Relaxed structures: YSc2N3

The amount of C in YSc2N3 was varied, by putting it in place of one N atom (next to 4 Sc and 2 Y) in cells of 72, 48 and 24 atoms. In each cell the atoms and the lattice relaxed.

YSc2N3 (Pmmn), relaxed in optPBE-vdW (VASP):
{"group": "Pmmn", "origin": 2, "cell": {"a": 3.283, "b": 4.685, "c": 9.892}, "sites": [["N", "2b", 0.25, 0.75, 0.0814], ["N", "2b", 0.25, 0.75, 0.4055], ["N", "2b", 0.25, 0.75, 0.7631], ["Sc", "2a", 0.25, 0.25, 0.0791], ["Sc", "2a", 0.25, 0.25, 0.7596], ["Y", "2a", 0.25, 0.25, 0.4106]]}

YSc2N3 (Pmmn), relaxed in HSE06 (our DFT code):
{"group": "Pmmn", "origin": 2, "cell": {"a": 3.256, "b": 4.654, "c": 9.818}, "sites": [["N", "2b", 0.25, 0.75, 0.0815], ["N", "2b", 0.25, 0.75, 0.4051], ["N", "2b", 0.25, 0.75, 0.7633], ["Sc", "2a", 0.25, 0.25, 0.0792], ["Sc", "2a", 0.25, 0.25, 0.7597], ["Y", "2a", 0.25, 0.25, 0.4106]]}

C substituting for N (next to 4 Sc and 2 Y) in YSc2N3 (Pmmn), 2.78% C, spin-polarized, relaxed in r2SCAN (our DFT code):
{"group": "Amm2", "cell": {"a": 9.804, "b": 9.331, "c": 19.724}, "sites": [["C", "2a", 0, 0, 0.3684], ["N", "2a", 0, 0, 0.0473], ["N", "2a", 0, 0, 0.2079], ["N", "2a", 0, 0, 0.5488], ["N", "2a", 0, 0, 0.7094], ["N", "2a", 0, 0, 0.8683], ["N", "4c", 0.3336, 0, 0.8683], ["N", "4c", 0.3336, 0, 0.7094], ["N", "4c", 0.3337, 0, 0.0475], ["N", "4c", 0.3337, 0, 0.2091], ["N", "4c", 0.334, 0, 0.548], ["N", "4c", 0.3344, 0, 0.3682], ["N", "4e", 0.5, 0.2498, 0.7907], ["N", "4e", 0.5, 0.25, 0.6318], ["N", "4e", 0.5, 0.25, 0.4526], ["N", "8f", 0.1667, 0.25, 0.6316], ["N", "8f", 0.1676, 0.2486, 0.7902], ["N", "8f", 0.1679, 0.2492, 0.953], ["Sc", "2b", 0.5, 0, 0.1298], ["Sc", "2b", 0.5, 0, 0.2895], ["Sc", "2b", 0.5, 0, 0.6302], ["Sc", "2b", 0.5, 0, 0.7897], ["Sc", "4c", 0.1661, 0, 0.6301], ["Sc", "4c", 0.1661, 0, 0.1297], ["Sc", "4c", 0.167, 0, 0.7894], ["Sc", "4c", 0.1684, 0, 0.2885], ["Sc", "4d", 0, 0.2491, 0.87], ["Sc", "4d", 0, 0.2498, 0.2105], ["Sc", "8f", 0.3332, 0.2499, 0.3701], ["Sc", "8f", 0.3333, 0.2494, 0.7105], ["Y", "2b", 0.5, 0, 0.4552], ["Y", "2b", 0.5, 0, 0.9551], ["Y", "4c", 0.1669, 0, 0.9553], ["Y", "4c", 0.1684, 0, 0.4563], ["Y", "4d", 0, 0.2498, 0.5446], ["Y", "8f", 0.3335, 0.2497, 0.0449]]}

C substituting for N (next to 4 Sc and 2 Y) in YSc2N3 (Pmmn), 2.78% C, spin-polarized, relaxed in PBEsol (our DFT code):
{"group": "Amm2", "cell": {"a": 9.735, "b": 9.259, "c": 19.575}, "sites": [["C", "2a", 0, 0, 0.3683], ["N", "2a", 0, 0, 0.0473], ["N", "2a", 0, 0, 0.2081], ["N", "2a", 0, 0, 0.5487], ["N", "2a", 0, 0, 0.7094], ["N", "2a", 0, 0, 0.8684], ["N", "4c", 0.3336, 0, 0.8683], ["N", "4c", 0.3336, 0, 0.7094], ["N", "4c", 0.3337, 0, 0.2091], ["N", "4c", 0.3338, 0, 0.0476], ["N", "4c", 0.334, 0, 0.5481], ["N", "4c", 0.3346, 0, 0.3682], ["N", "4e", 0.5, 0.2498, 0.7906], ["N", "4e", 0.5, 0.25, 0.6318], ["N", "4e", 0.5, 0.25, 0.4526], ["N", "8f", 0.1667, 0.25, 0.6316], ["N", "8f", 0.1676, 0.2486, 0.7902], ["N", "8f", 0.1681, 0.2492, 0.953], ["Sc", "2b", 0.5, 0, 0.1298], ["Sc", "2b", 0.5, 0, 0.2895], ["Sc", "2b", 0.5, 0, 0.6301], ["Sc", "2b", 0.5, 0, 0.7896], ["Sc", "4c", 0.1662, 0, 0.63], ["Sc", "4c", 0.1662, 0, 0.1297], ["Sc", "4c", 0.1669, 0, 0.7894], ["Sc", "4c", 0.1684, 0, 0.2886], ["Sc", "4d", 0, 0.2493, 0.87], ["Sc", "4d", 0, 0.2497, 0.2105], ["Sc", "8f", 0.3333, 0.2499, 0.3701], ["Sc", "8f", 0.3333, 0.2495, 0.7105], ["Y", "2b", 0.5, 0, 0.4552], ["Y", "2b", 0.5, 0, 0.9551], ["Y", "4c", 0.1668, 0, 0.9553], ["Y", "4c", 0.1684, 0, 0.4561], ["Y", "4d", 0, 0.2497, 0.5445], ["Y", "8f", 0.3335, 0.2498, 0.0448]]}

C substituting for N (next to 4 Sc and 2 Y) in YSc2N3 (Pmmn), 2.78% C, spin-polarized, relaxed in optPBE-vdW (VASP):
{"group": "Amm2", "cell": {"a": 9.859, "b": 9.372, "c": 19.816}, "sites": [["C", "2a", 0, 0, 0.3683], ["N", "2a", 0, 0, 0.0471], ["N", "2a", 0, 0, 0.2079], ["N", "2a", 0, 0, 0.5485], ["N", "2a", 0, 0, 0.7093], ["N", "2a", 0, 0, 0.8685], ["N", "4c", 0.3335, 0, 0.8684], ["N", "4c", 0.3336, 0, 0.7093], ["N", "4c", 0.3337, 0, 0.0473], ["N", "4c", 0.3338, 0, 0.209], ["N", "4c", 0.334, 0, 0.5478], ["N", "4c", 0.3347, 0, 0.3684], ["N", "4e", 0.5, 0.2498, 0.7907], ["N", "4e", 0.5, 0.25, 0.6316], ["N", "4e", 0.5, 0.25, 0.4528], ["N", "8f", 0.1667, 0.25, 0.6315], ["N", "8f", 0.1677, 0.2486, 0.7902], ["N", "8f", 0.1679, 0.2492, 0.9532], ["Sc", "2b", 0.5, 0, 0.1298], ["Sc", "2b", 0.5, 0, 0.2896], ["Sc", "2b", 0.5, 0, 0.63], ["Sc", "2b", 0.5, 0, 0.7897], ["Sc", "4c", 0.1662, 0, 0.6299], ["Sc", "4c", 0.1662, 0, 0.1296], ["Sc", "4c", 0.1669, 0, 0.7895], ["Sc", "4c", 0.1681, 0, 0.2888], ["Sc", "4d", 0, 0.2497, 0.2105], ["Sc", "4d", 0, 0.2498, 0.8701], ["Sc", "8f", 0.3333, 0.2499, 0.3702], ["Sc", "8f", 0.3333, 0.2495, 0.7105], ["Y", "2b", 0.5, 0, 0.4552], ["Y", "2b", 0.5, 0, 0.9552], ["Y", "4c", 0.1668, 0, 0.9553], ["Y", "4c", 0.1682, 0, 0.4561], ["Y", "4d", 0, 0.2498, 0.5445], ["Y", "8f", 0.3335, 0.2497, 0.0448]]}

C substituting for N (next to 4 Sc and 2 Y) in YSc2N3 (Pmmn), 2.78% C, spin-polarized, relaxed in r2SCAN+rVV10 (our DFT code):
{"group": "Amm2", "cell": {"a": 9.783, "b": 9.311, "c": 19.682}, "sites": [["C", "2a", 0, 0, 0.3684], ["N", "2a", 0, 0, 0.0473], ["N", "2a", 0, 0, 0.208], ["N", "2a", 0, 0, 0.5487], ["N", "2a", 0, 0, 0.7094], ["N", "2a", 0, 0, 0.8683], ["N", "4c", 0.3336, 0, 0.8683], ["N", "4c", 0.3336, 0, 0.7093], ["N", "4c", 0.3337, 0, 0.0476], ["N", "4c", 0.3338, 0, 0.2091], ["N", "4c", 0.334, 0, 0.548], ["N", "4c", 0.3344, 0, 0.3682], ["N", "4e", 0.5, 0.2498, 0.7907], ["N", "4e", 0.5, 0.25, 0.4526], ["N", "4e", 0.5, 0.25, 0.6318], ["N", "8f", 0.1667, 0.25, 0.6316], ["N", "8f", 0.1676, 0.2486, 0.7902], ["N", "8f", 0.168, 0.2491, 0.953], ["Sc", "2b", 0.5, 0, 0.1298], ["Sc", "2b", 0.5, 0, 0.2895], ["Sc", "2b", 0.5, 0, 0.6302], ["Sc", "2b", 0.5, 0, 0.7897], ["Sc", "4c", 0.1661, 0, 0.6301], ["Sc", "4c", 0.1662, 0, 0.1297], ["Sc", "4c", 0.167, 0, 0.7894], ["Sc", "4c", 0.1684, 0, 0.2885], ["Sc", "4d", 0, 0.2491, 0.87], ["Sc", "4d", 0, 0.2498, 0.2105], ["Sc", "8f", 0.3332, 0.2499, 0.3701], ["Sc", "8f", 0.3333, 0.2494, 0.7105], ["Y", "2b", 0.5, 0, 0.4552], ["Y", "2b", 0.5, 0, 0.9551], ["Y", "4c", 0.1669, 0, 0.9553], ["Y", "4c", 0.1684, 0, 0.4563], ["Y", "4d", 0, 0.2498, 0.5446], ["Y", "8f", 0.3335, 0.2497, 0.0449]]}

C substituting for N (next to 4 Sc and 2 Y) in YSc2N3 (Pmmn), 2.78% C, spin-polarized, relaxed in HSE06 (our DFT code):
{"group": "Amm2", "cell": {"a": 9.783, "b": 9.308, "c": 19.656}, "sites": [["C", "2a", 0, 0, 0.1318], ["N", "2a", 0, 0, 0.2919], ["N", "2a", 0, 0, 0.4527], ["N", "2a", 0, 0, 0.6316], ["N", "2a", 0, 0, 0.7907], ["N", "2a", 0, 0, 0.9514], ["N", "4c", 0.3336, 0, 0.4525], ["N", "4c", 0.3336, 0, 0.7907], ["N", "4c", 0.3336, 0, 0.6316], ["N", "4c", 0.334, 0, 0.2911], ["N", "4c", 0.3341, 0, 0.952], ["N", "4c", 0.3353, 0, 0.1317], ["N", "4e", 0.5, 0.2496, 0.7093], ["N", "4e", 0.5, 0.2499, 0.5473], ["N", "4e", 0.5, 0.25, 0.8683], ["N", "8f", 0.1667, 0.25, 0.8684], ["N", "8f", 0.1677, 0.2484, 0.7098], ["N", "8f", 0.1679, 0.2491, 0.547], ["Sc", "2b", 0.5, 0, 0.2102], ["Sc", "2b", 0.5, 0, 0.3701], ["Sc", "2b", 0.5, 0, 0.7103], ["Sc", "2b", 0.5, 0, 0.87], ["Sc", "4c", 0.1662, 0, 0.8701], ["Sc", "4c", 0.1663, 0, 0.3704], ["Sc", "4c", 0.167, 0, 0.7105], ["Sc", "4c", 0.1686, 0, 0.2111], ["Sc", "4d", 0, 0.2496, 0.2895], ["Sc", "4d", 0, 0.2498, 0.6299], ["Sc", "8f", 0.3333, 0.2499, 0.1298], ["Sc", "8f", 0.3334, 0.2495, 0.7896], ["Y", "2b", 0.5, 0, 0.0448], ["Y", "2b", 0.5, 0, 0.5448], ["Y", "4c", 0.1669, 0, 0.5447], ["Y", "4c", 0.1685, 0, 0.044], ["Y", "4d", 0, 0.2496, 0.9555], ["Y", "8f", 0.3335, 0.2498, 0.4552]]}

C substituting for N (next to 4 Sc and 2 Y) in YSc2N3 (Pmmn), 4.17% C, spin-polarized, relaxed in r2SCAN (our DFT code):
{"group": "Fmm2", "cell": {"a": 9.342, "b": 13.098, "c": 19.693}, "sites": [["C", "4a", 0, 0, 0.1323], ["N", "4a", 0, 0, 0.2909], ["N", "4a", 0, 0, 0.452], ["N", "4a", 0, 0, 0.6317], ["N", "4a", 0, 0, 0.791], ["N", "4a", 0, 0, 0.9519], ["N", "8c", 0, 0.2486, 0.6318], ["N", "8c", 0, 0.2497, 0.791], ["N", "8c", 0, 0.2497, 0.4523], ["N", "16e", 0.2487, 0.1257, 0.7098], ["N", "16e", 0.2493, 0.1256, 0.5469], ["N", "16e", 0.2498, 0.1249, 0.3683], ["Sc", "8b", 0.25, 0.25, 0.1299], ["Sc", "8b", 0.25, 0.25, 0.2896], ["Sc", "8c", 0, 0.1244, 0.8698], ["Sc", "8c", 0, 0.1247, 0.3703], ["Sc", "8c", 0, 0.125, 0.7105], ["Sc", "8c", 0, 0.1275, 0.2111], ["Sc", "8d", 0.2487, 0, 0.6301], ["Sc", "8d", 0.2495, 0, 0.2893], ["Y", "8b", 0.25, 0.25, 0.455], ["Y", "8c", 0, 0.1248, 0.5448], ["Y", "8c", 0, 0.1266, 0.044], ["Y", "8d", 0.2498, 0, 0.9555]]}

C substituting for N (next to 4 Sc and 2 Y) in YSc2N3 (Pmmn), 4.17% C, spin-polarized, relaxed in PBEsol (our DFT code):
{"group": "Fmm2", "cell": {"a": 9.271, "b": 12.99, "c": 19.564}, "sites": [["C", "4a", 0, 0, 0.1319], ["N", "4a", 0, 0, 0.2915], ["N", "4a", 0, 0, 0.4522], ["N", "4a", 0, 0, 0.6317], ["N", "4a", 0, 0, 0.7907], ["N", "4a", 0, 0, 0.9513], ["N", "8c", 0, 0.2491, 0.6318], ["N", "8c", 0, 0.2499, 0.4521], ["N", "8c", 0, 0.2499, 0.7908], ["N", "16e", 0.2487, 0.1256, 0.7099], ["N", "16e", 0.2492, 0.1257, 0.5469], ["N", "16e", 0.2499, 0.1249, 0.3683], ["Sc", "8b", 0.25, 0.25, 0.1299], ["Sc", "8b", 0.25, 0.25, 0.2896], ["Sc", "8c", 0, 0.1245, 0.87], ["Sc", "8c", 0, 0.1246, 0.3703], ["Sc", "8c", 0, 0.125, 0.7106], ["Sc", "8c", 0, 0.1267, 0.2113], ["Sc", "8d", 0.2491, 0, 0.63], ["Sc", "8d", 0.2497, 0, 0.2893], ["Y", "8b", 0.25, 0.25, 0.4551], ["Y", "8c", 0, 0.1249, 0.5448], ["Y", "8c", 0, 0.1265, 0.0439], ["Y", "8d", 0.2497, 0, 0.9556]]}

C substituting for N (next to 4 Sc and 2 Y) in YSc2N3 (Pmmn), 4.17% C, spin-polarized, relaxed in optPBE-vdW (VASP):
{"group": "Fmm2", "cell": {"a": 9.384, "b": 13.158, "c": 19.805}, "sites": [["C", "4a", 0, 0, 0.1319], ["N", "4a", 0, 0, 0.2916], ["N", "4a", 0, 0, 0.4525], ["N", "4a", 0, 0, 0.6316], ["N", "4a", 0, 0, 0.7908], ["N", "4a", 0, 0, 0.9517], ["N", "8c", 0, 0.249, 0.6316], ["N", "8c", 0, 0.2498, 0.4524], ["N", "8c", 0, 0.2499, 0.791], ["N", "16e", 0.2488, 0.1257, 0.7098], ["N", "16e", 0.2493, 0.1257, 0.5466], ["N", "16e", 0.2499, 0.1249, 0.3685], ["Sc", "8b", 0.25, 0.25, 0.1298], ["Sc", "8b", 0.25, 0.25, 0.2896], ["Sc", "8c", 0, 0.1245, 0.8701], ["Sc", "8c", 0, 0.1246, 0.3704], ["Sc", "8c", 0, 0.125, 0.7104], ["Sc", "8c", 0, 0.1266, 0.2111], ["Sc", "8d", 0.2497, 0, 0.6299], ["Sc", "8d", 0.2497, 0, 0.2894], ["Y", "8b", 0.25, 0.25, 0.4551], ["Y", "8c", 0, 0.1248, 0.5448], ["Y", "8c", 0, 0.1264, 0.0439], ["Y", "8d", 0.2498, 0, 0.9556]]}

C substituting for N (next to 4 Sc and 2 Y) in YSc2N3 (Pmmn), 4.17% C, spin-polarized, relaxed in r2SCAN+rVV10 (our DFT code):
{"group": "Fmm2", "cell": {"a": 9.322, "b": 13.07, "c": 19.654}, "sites": [["C", "4a", 0, 0, 0.1322], ["N", "4a", 0, 0, 0.2909], ["N", "4a", 0, 0, 0.452], ["N", "4a", 0, 0, 0.6317], ["N", "4a", 0, 0, 0.791], ["N", "4a", 0, 0, 0.9519], ["N", "8c", 0, 0.2486, 0.6318], ["N", "8c", 0, 0.2497, 0.791], ["N", "8c", 0, 0.2497, 0.4523], ["N", "16e", 0.2487, 0.1257, 0.7098], ["N", "16e", 0.2493, 0.1256, 0.5469], ["N", "16e", 0.2498, 0.1249, 0.3683], ["Sc", "8b", 0.25, 0.25, 0.1299], ["Sc", "8b", 0.25, 0.25, 0.2896], ["Sc", "8c", 0, 0.1244, 0.8699], ["Sc", "8c", 0, 0.1247, 0.3703], ["Sc", "8c", 0, 0.125, 0.7105], ["Sc", "8c", 0, 0.1274, 0.2111], ["Sc", "8d", 0.2486, 0, 0.63], ["Sc", "8d", 0.2495, 0, 0.2893], ["Y", "8b", 0.25, 0.25, 0.4551], ["Y", "8c", 0, 0.1249, 0.5448], ["Y", "8c", 0, 0.1266, 0.0439], ["Y", "8d", 0.2497, 0, 0.9556]]}

C substituting for N (next to 4 Sc and 2 Y) in YSc2N3 (Pmmn), 8.33% C, spin-polarized, relaxed in r2SCAN (our DFT code):
24
Lattice="-3.2731 4.6822 0 -3.2731 -4.6822 0 3.2731 0 9.8766" pbc="T T T"
Sc -1.619 -2.341 0.756
N -4.91 0 0.782
N -1.637 0 0.782
Sc -1.654 2.341 0.756
C -3.273 -2.341 2.335
N -3.273 2.341 2.334
Sc -3.273 0.014 2.372
Sc 0 -0.014 2.372
N -4.91 0 4.024
N -1.637 0 4.024
Y -1.623 -2.341 4.077
Y -1.65 2.341 4.077
Y -3.273 -0.008 5.822
Y 0 0.008 5.822
N 0 -2.341 5.889
N 0 2.341 5.902
Sc -1.639 -2.341 7.502
N -1.637 0 7.539
N 1.637 0 7.539
Sc -1.634 2.341 7.502
N 0 -2.341 9.051
Sc -3.273 0.015 9.096
Sc 0 -0.015 9.096
N 0 2.341 9.067

C substituting for N (next to 4 Sc and 2 Y) in YSc2N3 (Pmmn), 8.33% C, spin-polarized, relaxed in PBEsol (our DFT code):
24
Lattice="-3.2489 4.6475 0 -3.2489 -4.6475 0 3.2489 0 9.7973" pbc="T T T"
Sc -1.607 -2.324 0.75
N -4.873 0 0.775
N -1.624 0 0.775
Sc -1.642 2.324 0.75
C -3.249 -2.324 2.315
N -3.249 2.324 2.316
Sc -3.249 0.014 2.354
Sc 0 -0.014 2.354
Y -1.611 -2.324 4.044
N -4.873 0 3.991
N -1.624 0 3.991
Y -1.638 2.324 4.044
N 0 -2.324 5.842
Y -3.249 -0.008 5.773
Y 0 0.008 5.773
N 0 2.324 5.855
Sc -1.626 -2.324 7.44
Sc -1.623 2.324 7.44
N -1.624 0 7.478
N 1.624 0 7.478
N 0 -2.324 8.982
Sc -3.249 0.015 9.024
Sc 0 -0.015 9.024
N 0 2.324 8.997

C substituting for N (next to 4 Sc and 2 Y) in YSc2N3 (Pmmn), 8.33% C, spin-polarized, relaxed in optPBE-vdW (VASP):
24
Lattice="-3.2909 4.7045 0 -3.2909 -4.7045 0 3.2909 0 9.919" pbc="T T T"
Sc -1.629 -2.352 0.764
N -4.936 0 0.786
N -1.645 0 0.786
Sc -1.662 2.352 0.764
C -3.291 -2.352 2.345
N -3.291 2.352 2.348
Sc -3.291 0.009 2.385
Sc 0 -0.009 2.385
N -4.936 0 4.046
N -1.645 0 4.046
Y -1.632 -2.352 4.093
Y -1.658 2.352 4.093
Y -3.291 -0.008 5.845
Y 0 0.008 5.845
N 0 -2.352 5.91
N 0 2.352 5.922
Sc -1.648 -2.352 7.532
Sc -1.643 2.352 7.532
N -1.645 0 7.568
N 1.645 0 7.568
N 0 -2.352 9.091
Sc -3.291 0.015 9.135
Sc 0 -0.015 9.135
N 0 2.352 9.105

C substituting for N (next to 4 Sc and 2 Y) in YSc2N3 (Pmmn), 8.33% C, spin-polarized, relaxed in r2SCAN+rVV10 (our DFT code):
24
Lattice="-3.2661 4.6718 0 -3.2661 -4.6718 0 3.2661 0 9.8572" pbc="T T T"
Sc -1.615 -2.336 0.754
N -4.899 0 0.781
N -1.633 0 0.781
Sc -1.651 2.336 0.754
C -3.266 -2.336 2.331
N -3.266 2.336 2.33
Sc -3.266 0.015 2.368
Sc 0 -0.015 2.368
N -4.899 0 4.015
N -1.633 0 4.015
Y -1.62 -2.336 4.07
Y -1.646 2.336 4.07
Y -3.266 -0.008 5.81
Y 0 0.008 5.81
N 0 -2.336 5.878
N 0 2.336 5.891
Sc -1.635 -2.336 7.487
N -1.633 0 7.524
N 1.633 0 7.524
Sc -1.631 2.336 7.487
N 0 -2.336 9.034
N 0 2.336 9.05
Sc -3.266 0.015 9.078
Sc 0 -0.015 9.078

C substituting for N (next to 4 Sc and 2 Y) in YSc2N3 (Pmmn), 8.33% C, spin-polarized, relaxed in HSE06 (our DFT code):
24
Lattice="-3.268 4.6675 0 -3.268 -4.6675 0 3.268 0 9.8448" pbc="T T T"
Sc -1.614 -2.334 0.756
N -4.902 0 0.782
N -1.634 0 0.782
Sc -1.654 2.334 0.756
C -3.268 -2.334 2.327
N -3.268 2.334 2.327
Sc -3.268 0.015 2.368
Sc 0 -0.015 2.368
N -4.902 0 4.006
N -1.634 0 4.006
Y -1.62 -2.334 4.067
Y -1.648 2.334 4.067
Y -3.268 -0.008 5.804
Y 0 0.008 5.804
N 0 -2.334 5.868
N 0 2.334 5.881
Sc -1.636 -2.334 7.477
N -1.634 0 7.513
N 1.634 0 7.513
Sc -1.632 2.334 7.477
N 0 -2.334 9.02
N 0 2.334 9.037
Sc -3.268 0.015 9.066
Sc 0 -0.015 9.066
